Relaxed structures: In7PAs6

In In7PAs6, one As atom in 12 (site 2 of 6) was replaced by Si or Sb. All runs used one cell of 28 atoms, in which the atoms and the lattice relaxed.

In7PAs6 (P1), relaxed in r2SCAN (VASP):
28
Lattice="-7.1278 2.151 -0.0032 -0.0008 8.6013 -0.0001 1.2898 4.3007 -12.8201" pbc="T T T"
P 1.282 4.301 -12.813
P 1.282 8.601 -12.813
In 0.662 6.451 -11.518
In 0.662 10.752 -11.518
As -1.936 6.451 -11.015
As -1.936 10.751 -11.015
In -2.573 4.301 -9.623
In -2.573 8.601 -9.623
As -5.181 8.602 -9.207
As -5.181 12.902 -9.207
In -5.826 6.452 -7.817
In -5.827 10.752 -7.817
As -1.289 4.3 -7.316
As -1.29 8.6 -7.316
In -1.94 6.45 -5.929
In -1.94 10.751 -5.929
As -4.543 6.452 -5.507
As -4.544 10.753 -5.507
In -5.187 4.302 -4.119
In -5.187 8.603 -4.119
As -0.653 2.15 -3.619
As -0.654 6.451 -3.619
In -1.286 4.301 -2.221
In -1.286 8.602 -2.221
As -3.904 4.302 -1.812
As -3.904 8.602 -1.812
In -4.608 2.152 -0.451
In -4.608 6.452 -0.451

In7PAs6 (P1), relaxed in PBEsol (VASP):
28
Lattice="-7.1097 2.1453 -0.0042 -0.0012 8.5773 -0.0002 1.2845 4.2887 -12.7855" pbc="T T T"
P 1.276 4.288 -12.778
P 1.276 8.577 -12.778
In 0.659 6.433 -11.491
In 0.658 10.721 -11.491
As -1.932 6.433 -10.988
As -1.933 10.721 -10.988
In -2.567 4.289 -9.598
In -2.568 8.578 -9.598
As -5.169 8.577 -9.186
As -5.17 12.866 -9.186
In -5.812 6.434 -7.799
In -5.813 10.722 -7.799
As -1.287 4.287 -7.296
As -1.287 8.576 -7.296
In -1.936 6.432 -5.912
In -1.937 10.72 -5.912
As -4.533 6.434 -5.494
As -4.534 10.723 -5.494
In -5.175 4.291 -4.107
In -5.175 8.579 -4.107
As -0.652 2.145 -3.608
As -0.653 6.433 -3.608
In -1.282 4.29 -2.211
In -1.283 8.578 -2.211
As -3.894 4.29 -1.806
As -3.894 8.579 -1.806
In -4.599 2.147 -0.449
In -4.6 6.435 -0.449

Si substituting for As (site 2 of 6) in In7PAs6 (P1), 1 in 12, relaxed in r2SCAN (VASP):
28
Lattice="-7.1351 2.1305 0.0116 0.0005 8.5236 -0.0001 1.3185 4.2621 -12.8984" pbc="T T T"
P 1.307 12.787 -12.895
In 0.685 6.402 -11.587
In 0.684 10.646 -11.591
As -1.912 6.395 -11.067
As -1.914 10.652 -11.079
In -2.559 4.258 -9.66
In -2.557 8.528 -9.651
As -5.171 8.516 -9.263
As -5.171 12.793 -9.27
In -5.798 10.658 -7.85
In -5.772 6.39 -7.795
As -1.253 4.271 -7.373
As -1.254 8.515 -7.354
In -1.932 10.664 -5.971
In -1.983 6.385 -5.949
Si -4.52 6.391 -5.558
As -4.537 10.654 -5.521
In -5.19 4.327 -4.134
In -5.173 8.458 -4.13
As -0.633 6.401 -3.659
As -0.65 2.12 -3.65
In -1.294 4.269 -2.247
In -1.291 8.516 -2.223
As -3.911 4.252 -1.821
As -3.908 8.533 -1.811
In -4.618 2.134 -0.418
In -4.613 6.39 -0.437
P -0.012 4.26 -0.018

Si substituting for As (site 2 of 6) in In7PAs6 (P1), 1 in 12, relaxed in PBEsol (VASP):
28
Lattice="-7.1091 2.1204 0.0098 0.0029 8.4914 -0.0002 1.3119 4.2464 -12.8542" pbc="T T T"
P 1.303 12.738 -12.849
In 0.681 6.378 -11.551
In 0.681 10.605 -11.556
As -1.906 6.371 -11.029
As -1.908 10.611 -11.044
In -2.552 4.242 -9.626
In -2.549 8.496 -9.617
As -5.156 8.481 -9.234
As -5.153 12.746 -9.242
In -5.751 6.365 -7.77
In -5.775 10.618 -7.825
As -1.249 4.256 -7.346
As -1.25 8.482 -7.328
In -1.976 6.361 -5.926
In -1.926 10.624 -5.949
Si -4.505 6.364 -5.54
As -4.522 10.613 -5.503
In -5.17 4.309 -4.123
In -5.148 8.425 -4.119
As -0.647 2.11 -3.638
As -0.627 6.376 -3.648
In -1.286 4.252 -2.238
In -1.281 8.482 -2.212
As -3.895 4.234 -1.817
As -3.89 8.5 -1.806
In -4.603 2.125 -0.415
In -4.597 6.365 -0.438
P -0.01 4.243 -0.018

Sb substituting for As (site 2 of 6) in In7PAs6 (P1), 1 in 12, relaxed in r2SCAN (VASP):
28
Lattice="-7.1647 2.1631 -0.0045 -0.0008 8.6498 0 1.2942 4.3248 -12.8878" pbc="T T T"
P 1.276 4.329 -12.873
In 0.66 6.502 -11.596
In 0.648 10.798 -11.613
As -1.953 10.807 -11.08
As -1.937 6.493 -11.045
In -2.582 8.655 -9.669
In -2.594 12.971 -9.69
As -5.207 8.674 -9.291
As -5.208 12.949 -9.318
In -5.897 6.475 -8
In -5.841 10.825 -7.868
As -1.294 4.302 -7.387
As -1.266 8.672 -7.368
In -1.81 6.488 -5.989
In -1.942 10.811 -5.955
Sb -4.56 6.49 -5.549
As -4.561 10.813 -5.537
In -5.246 4.241 -4.072
In -5.223 8.738 -4.054
As -0.686 2.142 -3.621
As -0.656 6.509 -3.607
In -1.303 4.322 -2.25
In -1.329 8.653 -2.206
As -3.927 4.306 -1.786
As -3.937 8.669 -1.755
In -4.638 2.172 -0.396
In -4.647 6.479 -0.449
P -0.022 4.321 -0.023

Sb substituting for As (site 2 of 6) in In7PAs6 (P1), 1 in 12, relaxed in PBEsol (VASP):
28
Lattice="-7.1463 2.1529 -0.0039 0.0007 8.6139 0.001 1.2922 4.3056 -12.8555" pbc="T T T"
P 1.275 4.309 -12.84
In 0.66 6.473 -11.57
In 0.647 10.752 -11.585
As -1.946 10.76 -11.054
As -1.929 6.464 -11.02
In -2.585 12.915 -9.663
In -2.575 8.617 -9.644
As -5.192 8.636 -9.27
As -5.192 12.893 -9.296
In -5.883 6.446 -7.98
In -5.825 10.778 -7.848
As -1.291 4.282 -7.368
As -1.261 8.635 -7.35
In -1.804 6.46 -5.971
In -1.935 10.763 -5.935
Sb -4.547 6.462 -5.538
As -4.546 10.766 -5.525
In -5.232 4.222 -4.058
In -5.209 8.701 -4.039
As -0.682 2.132 -3.612
As -0.652 6.481 -3.597
In -1.297 4.304 -2.24
In -1.321 8.618 -2.193
As -3.913 4.288 -1.782
As -3.923 8.632 -1.75
In -4.63 2.164 -0.393
In -4.639 6.451 -0.446
P -0.021 4.303 -0.022
